Relaxed structures: Ga4Al4As7Sb

In Ga4Al4As7Sb, one Al atom in 8 (site 4 of 4) was replaced by Si, Ge or In. All runs used one cell of 32 atoms, in which the atoms and the lattice relaxed.

Ga4Al4As7Sb (Cm), relaxed in r2SCAN+rVV10:
{"group": "Cm", "cell": {"a": 26.463, "b": 4.043, "c": 7.002, "beta": 95.02}, "sites": [["Al", "2a", 0.124, 0, 0.3757], ["Al", "2a", 0.1272, 0.5, 0.8748], ["Al", "2a", 0.2485, 0.5, 0.2518], ["Al", "2a", 0.375, 0.5, 0.6267], ["As", "2a", 0.0947, 0.5, 0.5349], ["As", "2a", 0.0967, 0, 0.0294], ["As", "2a", 0.2173, 0, 0.4054], ["As", "2a", 0.2202, 0.5, 0.906], ["As", "2a", 0.3413, 0.5, 0.2852], ["As", "2a", 0.3429, 0, 0.7779], ["As", "2a", 0.4689, 0.5, 0.6562], ["Ga", "2a", 0.0019, 0.5, 0.5136], ["Ga", "2a", 0.004, 0, 0.9871], ["Ga", "2a", 0.2498, 0, 0.7465], ["Ga", "2a", 0.3696, 0, 0.123], ["Sb", "2a", 0.4684, 0, 0.1558]]}

Ga4Al4As7Sb (started in Cm), relaxed in B3LYP:
32
Lattice="-0.6256 -4.1067 7.0857 0.6246 -4.1077 -7.0863 13.4683 2.0553 0.0027" pbc="T T T"
Al 7.159 -2.053 -5.299
As 9.627 -2.053 -5.062
Al 3.743 -4.107 -4.426
As 6.225 -4.107 -4.22
Ga 0.359 -6.161 -3.449
Ga 0.36 -2.054 -3.449
As 2.856 -2.053 -3.298
Al 10.329 -2.052 -2.649
As 12.839 -2.052 -2.433
Ga 6.882 -4.107 -1.79
As 9.377 -4.106 -1.58
As 9.378 0.001 -1.58
Al 3.5 -6.16 -0.887
Al 3.5 -2.053 -0.887
As 5.972 -6.161 -0.654
As 5.973 -2.053 -0.654
Ga 0.11 -4.108 -0.087
As 2.588 -4.107 0.208
As 2.589 0.001 0.208
Ga 9.883 -4.106 0.874
Ga 9.883 0.001 0.874
Sb 12.522 -4.106 1.108
Sb 12.523 0.001 1.108
Al 6.533 -2.053 1.787
As 9.002 -2.052 2.024
Al 3.118 -4.106 2.66
As 5.6 -4.106 2.866
As 2.231 -2.053 3.788
Al 9.704 -2.052 4.437
As 12.213 -2.052 4.653
Ga 6.257 -4.106 5.296
Ga -0.515 -4.107 6.999

Ga4Al4As7Sb (started in Cm), relaxed in HSE06:
32
Lattice="-0.618 -4.0597 7.0046 0.6175 -4.0603 -7.005 13.3027 2.0308 0.002" pbc="T T T"
Al 7.071 -2.03 -5.24
As 9.518 -2.03 -5.006
Al 3.689 -4.06 -4.374
As 6.148 -4.06 -4.166
Ga 0.351 -6.09 -3.409
Ga 0.351 -2.03 -3.408
As 2.811 -2.03 -3.258
Al 10.206 -2.029 -2.616
As 12.686 -2.029 -2.407
Ga 6.799 -4.06 -1.774
As 9.259 -4.059 -1.557
As 9.259 0.001 -1.557
Al 3.461 -6.09 -0.875
Al 3.462 -2.03 -0.875
As 5.912 -6.09 -0.655
As 5.912 -2.03 -0.655
Ga 0.112 -4.06 -0.089
As 2.554 -4.06 0.206
As 2.554 0 0.206
Ga 9.757 -4.059 0.863
Ga 9.757 0.001 0.863
Sb 12.365 -4.059 1.094
Sb 12.366 0.001 1.094
Al 6.454 -2.029 1.765
As 8.9 -2.029 1.999
Al 3.071 -4.06 2.631
As 5.53 -4.059 2.838
As 2.194 -2.03 3.747
Al 9.589 -2.029 4.389
As 12.069 -2.029 4.598
Ga 6.181 -4.06 5.231
Ga -0.506 -4.06 6.916

Si substituting for Al (site 4 of 4) in Ga4Al4As7Sb (Cm), 1 in 8, relaxed in r2SCAN:
32
Lattice="-0.6046 -4.0938 6.966 0.6051 -4.0927 -6.9653 13.2055 2.0458 0.0176" pbc="T T T"
As 9.463 -2.045 -4.973
Al 3.676 -4.102 -4.33
As 6.114 -4.088 -4.147
Ga 0.333 -6.14 -3.386
Ga 0.339 -2.045 -3.348
As 2.815 -2.048 -3.175
Al 10.118 -2.047 -2.584
As 12.591 -2.051 -2.383
Ga 6.729 -4.101 -1.758
As 9.188 -4.085 -1.528
As 9.173 -0.009 -1.54
Al 3.45 -6.139 -0.89
Si 3.409 -2.05 -0.805
As 5.878 -6.138 -0.651
As 5.804 -2.049 -0.66
Ga 0.115 -4.083 -0.095
As 2.563 -4.107 0.186
As 2.56 0.012 0.183
Ga 9.717 -4.094 0.883
Ga 9.675 -0.001 0.869
Sb 12.338 -4.093 1.114
Sb 12.28 0.001 1.091
Al 6.423 -6.139 1.759
Al 6.382 -2.049 1.767
As 8.83 -2.05 1.978
Al 3.067 -4.085 2.637
As 5.504 -4.1 2.817
As 2.184 -2.047 3.707
Al 9.487 -2.048 4.376
As 11.968 -2.043 4.576
Ga 6.113 -4.086 5.205
Ga -0.496 -4.101 6.863

Si substituting for Al (site 4 of 4) in Ga4Al4As7Sb (Cm), 1 in 8, relaxed in PBEsol:
32
Lattice="-0.6131 -4.0717 6.9774 0.6142 -4.0707 -6.9766 13.1927 2.0338 -0.0002" pbc="T T T"
Al 7.028 -2.033 -5.217
As 9.466 -2.029 -4.992
Al 3.677 -4.094 -4.342
As 6.114 -4.067 -4.151
Ga 0.322 -6.109 -3.389
Ga 0.339 -2.034 -3.355
As 2.814 -2.037 -3.203
Al 10.112 -2.037 -2.605
As 12.577 -2.04 -2.402
Ga 6.731 -4.085 -1.765
As 9.166 -0.011 -1.553
As 9.184 -4.063 -1.539
Al 3.458 -6.11 -0.896
Si 3.435 -2.034 -0.855
As 5.88 -6.108 -0.651
As 5.817 -2.036 -0.667
Ga 0.113 -4.047 -0.098
As 2.562 -4.052 0.181
As 2.555 -0.02 0.182
Ga 9.712 -4.071 0.866
Ga 9.648 0 0.855
Sb 12.334 -4.069 1.098
Sb 12.246 -0.004 1.088
Al 6.379 -2.04 1.766
As 8.827 -2.043 1.967
Al 3.061 -4.052 2.636
As 5.492 -4.077 2.821
As 2.16 -2.037 3.723
Al 9.47 -2.037 4.365
As 11.945 -2.035 4.572
Ga 6.104 -4.061 5.202
Ga -0.512 -4.093 6.878

Si substituting for Al (site 4 of 4) in Ga4Al4As7Sb (Cm), 1 in 8, relaxed in r2SCAN+rVV10:
32
Lattice="-0.6001 -4.0812 6.9425 0.6 -4.0807 -6.9422 13.1553 2.0407 0.0223" pbc="T T T"
Al 6.999 -2.039 -5.187
As 9.428 -2.037 -4.953
Al 3.657 -4.09 -4.314
As 6.089 -4.075 -4.13
Ga 0.328 -6.123 -3.374
Ga 0.334 -2.038 -3.335
As 2.801 -2.041 -3.164
Al 10.079 -2.04 -2.572
As 12.542 -2.044 -2.371
Ga 6.702 -4.087 -1.749
As 9.152 -4.071 -1.518
As 9.137 -0.009 -1.53
Al 3.438 -6.121 -0.888
Si 3.396 -2.042 -0.803
As 5.783 -2.041 -0.656
As 5.859 -6.12 -0.648
Ga 0.116 -4.07 -0.096
As 2.555 -4.091 0.185
As 2.552 0.01 0.183
Ga 9.681 -4.08 0.883
Ga 9.637 0 0.87
Sb 12.294 -4.08 1.115
Sb 12.233 0 1.093
Al 6.358 -2.042 1.764
As 8.798 -2.043 1.974
Al 3.053 -4.072 2.629
As 5.483 -4.088 2.81
As 2.174 -2.04 3.695
Al 9.45 -2.041 4.366
As 11.922 -2.036 4.565
Ga 6.09 -4.074 5.189
Ga -0.492 -4.091 6.839

Si substituting for Al (site 4 of 4) in Ga4Al4As7Sb (Cm), 1 in 8, relaxed in HSE06:
32
Lattice="-0.6239 -4.0718 7.0189 0.6224 -4.0689 -7.0173 13.2358 2.0377 -0.0146" pbc="T T T"
Al 7.055 -2.031 -5.256
As 9.495 -2.028 -5.026
Al 3.689 -4.075 -4.382
As 6.131 -4.063 -4.184
Ga 0.354 -6.107 -3.41
Ga 0.356 -2.032 -3.394
As 2.832 -2.034 -3.246
Al 10.151 -2.032 -2.632
As 12.628 -2.033 -2.427
Ga 6.741 -4.073 -1.789
As 9.206 -4.059 -1.563
As 9.199 -0.008 -1.567
Al 3.461 -6.105 -0.885
Si 3.408 -2.039 -0.873
As 5.892 -6.102 -0.656
As 5.805 -2.034 -0.669
Ga 0.121 -4.054 -0.096
As 2.572 -4.063 0.203
As 2.569 -0.009 0.198
Ga 9.736 -4.067 0.857
Ga 9.694 -0.001 0.854
Sb 12.36 -4.065 1.085
Sb 12.303 0.003 1.081
Al 6.385 -2.035 1.763
As 8.838 -2.038 1.974
Al 3.066 -4.066 2.638
As 5.506 -4.074 2.835
As 2.189 -2.036 3.751
Al 9.497 -2.037 4.379
As 11.984 -2.032 4.585
Ga 6.114 -4.065 5.231
Ga -0.511 -4.085 6.915

Ge substituting for Al (site 4 of 4) in Ga4Al4As7Sb (Cm), 1 in 8, spin-polarized, relaxed in r2SCAN:
32
Lattice="-0.6202 -4.0949 6.9997 0.6201 -4.0849 -6.9939 13.2608 2.0451 -0.0078" pbc="T T T"
As 9.498 -2.048 -5.006
Al 3.693 -4.076 -4.354
As 6.14 -4.081 -4.175
Ga 0.349 -6.132 -3.406
Ga 0.343 -2.041 -3.376
As 2.81 -2.036 -3.239
Al 10.171 -2.046 -2.614
As 12.651 -2.049 -2.415
Ga 6.778 -4.094 -1.782
As 9.237 -4.085 -1.551
As 9.236 -0.001 -1.566
Al 3.481 -6.138 -0.914
Ge 3.413 -2.055 -0.794
As 5.913 -6.133 -0.666
As 5.908 -2.04 -0.671
Ga 0.093 -4.105 -0.087
As 2.528 -4.196 0.23
As 2.532 0.092 0.213
Ga 9.718 -4.093 0.874
Ga 9.723 -0.002 0.853
Sb 12.328 -4.092 1.102
Sb 12.338 0 1.069
Al 6.439 -6.138 1.755
Al 6.425 -2.042 1.762
As 8.87 -2.041 1.984
Al 3.075 -4.1 2.646
As 5.524 -4.093 2.818
As 2.19 -2.045 3.711
Al 9.543 -2.045 4.381
As 12.024 -2.038 4.577
Ga 6.157 -4.084 5.21
Ga -0.527 -4.083 6.903

Ge substituting for Al (site 4 of 4) in Ga4Al4As7Sb (Cm), 1 in 8, spin-polarized, relaxed in PBEsol:
32
Lattice="-0.6199 -4.09 6.9917 0.6197 -4.0793 -6.9855 13.2351 2.0426 -0.0095" pbc="T T T"
Al 7.046 -2.04 -5.238
As 9.486 -2.044 -5.002
Al 3.683 -4.07 -4.349
As 6.129 -4.075 -4.168
Ga 0.343 -6.124 -3.403
Ga 0.343 -2.038 -3.371
As 2.803 -2.033 -3.229
Al 10.151 -2.044 -2.61
As 12.627 -2.046 -2.416
Ga 6.766 -4.088 -1.782
As 9.215 -0.002 -1.563
As 9.219 -4.078 -1.545
Al 3.479 -6.13 -0.919
Ge 3.409 -2.054 -0.788
As 5.91 -6.124 -0.667
As 5.899 -2.037 -0.672
Ga 0.092 -4.096 -0.089
As 2.525 -4.186 0.227
As 2.529 0.087 0.21
Ga 9.703 -4.088 0.875
Ga 9.701 -0.002 0.852
Sb 12.311 -4.086 1.099
Sb 12.309 0.001 1.065
Al 6.411 -2.04 1.76
As 8.856 -2.039 1.98
Al 3.065 -4.095 2.644
As 5.512 -4.088 2.815
As 2.179 -2.042 3.703
Al 9.52 -2.043 4.377
As 11.998 -2.036 4.568
Ga 6.142 -4.08 5.201
Ga -0.527 -4.08 6.893

Ge substituting for Al (site 4 of 4) in Ga4Al4As7Sb (Cm), 1 in 8, spin-polarized, relaxed in r2SCAN+rVV10:
32
Lattice="-0.6166 -4.0833 6.9752 0.6174 -4.0726 -6.9689 13.2127 2.0377 -0.0062" pbc="T T T"
As 9.466 -2.043 -4.988
Al 3.677 -4.063 -4.337
As 6.117 -4.069 -4.159
Ga 0.346 -6.114 -3.394
Ga 0.342 -2.035 -3.361
As 2.799 -2.03 -3.221
Al 10.136 -2.042 -2.602
As 12.606 -2.045 -2.405
Ga 6.753 -4.082 -1.775
As 9.202 -0.003 -1.559
As 9.204 -4.073 -1.542
Al 3.472 -6.12 -0.915
Ge 3.399 -2.05 -0.784
As 5.897 -6.116 -0.665
As 5.885 -2.035 -0.669
Ga 0.095 -4.092 -0.087
As 2.521 -4.186 0.229
As 2.524 0.093 0.212
Ga 9.684 -4.082 0.874
Ga 9.688 -0.003 0.851
Sb 12.286 -4.081 1.101
Sb 12.293 0 1.065
Al 6.417 -6.121 1.749
Al 6.4 -2.037 1.757
As 8.839 -2.036 1.978
Al 3.062 -4.09 2.639
As 5.504 -4.082 2.809
As 2.181 -2.039 3.694
Al 9.508 -2.04 4.368
As 11.98 -2.034 4.561
Ga 6.134 -4.074 5.192
Ga -0.523 -4.07 6.878

In substituting for Al (site 4 of 4) in Ga4Al4As7Sb (Cm), 1 in 8, relaxed in r2SCAN:
32
Lattice="-0.6193 -4.0735 7.026 0.6193 -4.0733 -7.0259 13.3365 2.0368 0.0019" pbc="T T T"
Al 7.083 -2.039 -5.257
As 9.53 -2.042 -5.021
Al 3.693 -4.073 -4.385
As 6.157 -4.074 -4.18
Ga 0.361 -6.108 -3.419
Ga 0.323 -2.039 -3.435
As 2.772 -2.037 -3.372
Al 10.233 -2.038 -2.627
As 12.718 -2.04 -2.416
Ga 6.848 -4.09 -1.792
As 9.3 -4.084 -1.569
As 9.313 0.011 -1.563
Al 3.468 -6.11 -0.88
In 3.484 -2.037 -0.872
As 5.929 -6.11 -0.661
As 6.081 -2.037 -0.646
Ga 0.072 -4.091 -0.084
As 2.498 -4.165 0.253
As 2.504 0.092 0.254
Ga 9.744 -4.075 0.865
Ga 9.787 0.002 0.868
Sb 12.337 -4.075 1.095
Sb 12.401 0.002 1.099
Al 6.496 -2.034 1.792
As 8.938 -2.031 2.021
Al 3.075 -4.074 2.641
As 5.545 -4.073 2.847
As 2.202 -2.036 3.758
Al 9.648 -2.035 4.406
As 12.121 -2.033 4.614
Ga 6.236 -4.057 5.239
Ga -0.538 -4.056 6.946

In substituting for Al (site 4 of 4) in Ga4Al4As7Sb (Cm), 1 in 8, relaxed in PBEsol:
32
Lattice="-0.619 -4.068 7.0164 0.619 -4.0677 -7.0162 13.3116 2.034 0.0002" pbc="T T T"
Al 7.069 -2.037 -5.251
As 9.515 -2.04 -5.016
Al 3.684 -4.068 -4.378
As 6.144 -4.068 -4.174
Ga 0.358 -6.099 -3.416
Ga 0.321 -2.037 -3.43
As 2.765 -2.035 -3.363
Al 10.215 -2.035 -2.623
As 12.695 -2.038 -2.415
Ga 6.835 -4.085 -1.793
As 9.282 -4.078 -1.567
As 9.295 0.011 -1.561
Al 3.466 -6.101 -0.879
In 3.482 -2.034 -0.869
As 5.924 -6.102 -0.665
As 6.074 -2.034 -0.649
Ga 0.071 -4.085 -0.084
As 2.493 -4.157 0.251
As 2.5 0.09 0.253
Ga 9.722 -4.069 0.863
Ga 9.767 0.001 0.866
Sb 12.312 -4.069 1.093
Sb 12.375 0.002 1.095
Al 6.482 -2.031 1.789
As 8.924 -2.028 2.017
Al 3.067 -4.068 2.638
As 5.533 -4.067 2.843
As 2.194 -2.034 3.753
Al 9.633 -2.032 4.4
As 12.101 -2.03 4.605
Ga 6.224 -4.051 5.228
Ga -0.538 -4.05 6.937

In substituting for Al (site 4 of 4) in Ga4Al4As7Sb (Cm), 1 in 8, relaxed in r2SCAN+rVV10:
32
Lattice="-0.6173 -4.0604 7.0035 0.6172 -4.0602 -7.0034 13.2937 2.0302 0.0019" pbc="T T T"
Al 7.06 -2.033 -5.24
As 9.5 -2.036 -5.005
Al 3.679 -4.06 -4.37
As 6.136 -4.061 -4.166
Ga 0.359 -6.088 -3.408
Ga 0.321 -2.033 -3.424
As 2.76 -2.031 -3.36
Al 10.201 -2.032 -2.617
As 12.677 -2.034 -2.408
Ga 6.826 -4.077 -1.788
As 9.27 -4.071 -1.564
As 9.283 0.011 -1.558
Al 3.459 -6.09 -0.878
In 3.475 -2.031 -0.869
As 5.912 -6.09 -0.66
As 6.065 -2.03 -0.645
Ga 0.072 -4.078 -0.084
As 2.49 -4.151 0.252
As 2.496 0.091 0.253
Ga 9.71 -4.061 0.861
Ga 9.754 0.001 0.865
Sb 12.296 -4.062 1.092
Sb 12.36 0.002 1.095
Al 6.475 -2.027 1.787
As 8.911 -2.024 2.015
Al 3.063 -4.061 2.633
As 5.526 -4.06 2.839
As 2.193 -2.03 3.746
Al 9.619 -2.029 4.393
As 12.084 -2.027 4.599
Ga 6.217 -4.043 5.22
Ga -0.535 -4.043 6.924

In substituting for Al (site 4 of 4) in Ga4Al4As7Sb (Cm), 1 in 8, relaxed in B3LYP:
32
Lattice="-0.6287 -4.1273 7.1192 0.6277 -4.1282 -7.1198 13.5363 2.0656 0.0028" pbc="T T T"
Al 7.189 -2.066 -5.325
As 9.663 -2.068 -5.084
Al 3.757 -4.126 -4.447
As 6.251 -4.127 -4.243
Ga 0.37 -6.19 -3.467
Ga 0.332 -2.066 -3.486
As 2.825 -2.064 -3.422
Al 10.383 -2.064 -2.664
As 12.903 -2.066 -2.448
Ga 6.947 -4.142 -1.811
As 9.441 -4.137 -1.595
As 9.455 0.011 -1.589
Al 3.517 -6.191 -0.889
In 3.527 -2.064 -0.886
As 6.005 -6.191 -0.66
As 6.154 -2.063 -0.645
Ga 0.07 -4.145 -0.081
As 2.539 -4.222 0.257
As 2.543 0.094 0.258
Ga 9.897 -4.128 0.878
Ga 9.938 0.003 0.883
Sb 12.525 -4.128 1.11
Sb 12.589 0.003 1.115
Al 6.594 -2.06 1.815
As 9.062 -2.058 2.051
Al 3.131 -4.129 2.673
As 5.63 -4.126 2.878
As 2.248 -2.063 3.807
Al 9.786 -2.061 4.461
As 12.293 -2.059 4.675
Ga 6.327 -4.111 5.313
Ga -0.55 -4.11 7.041

In substituting for Al (site 4 of 4) in Ga4Al4As7Sb (Cm), 1 in 8, relaxed in HSE06:
32
Lattice="-0.6209 -4.0777 7.034 0.6204 -4.0782 -7.0343 13.3661 2.0398 0.002" pbc="T T T"
Al 7.099 -2.041 -5.263
As 9.55 -2.044 -5.027
Al 3.704 -4.077 -4.391
As 6.171 -4.078 -4.186
Ga 0.362 -6.115 -3.424
Ga 0.325 -2.042 -3.441
As 2.781 -2.04 -3.374
Al 10.256 -2.04 -2.631
As 12.745 -2.042 -2.42
Ga 6.861 -4.094 -1.794
As 9.32 -4.088 -1.573
As 9.333 0.011 -1.567
Al 3.478 -6.116 -0.879
In 3.491 -2.039 -0.872
As 5.942 -6.117 -0.661
As 6.088 -2.039 -0.645
Ga 0.071 -4.096 -0.083
As 2.504 -4.167 0.252
As 2.51 0.09 0.254
Ga 9.765 -4.078 0.865
Ga 9.808 0.002 0.869
Sb 12.363 -4.079 1.097
Sb 12.427 0.002 1.1
Al 6.51 -2.035 1.794
As 8.956 -2.033 2.024
Al 3.085 -4.079 2.643
As 5.558 -4.077 2.849
As 2.209 -2.038 3.762
Al 9.669 -2.037 4.41
As 12.146 -2.035 4.618
Ga 6.248 -4.061 5.245
Ga -0.54 -4.06 6.955
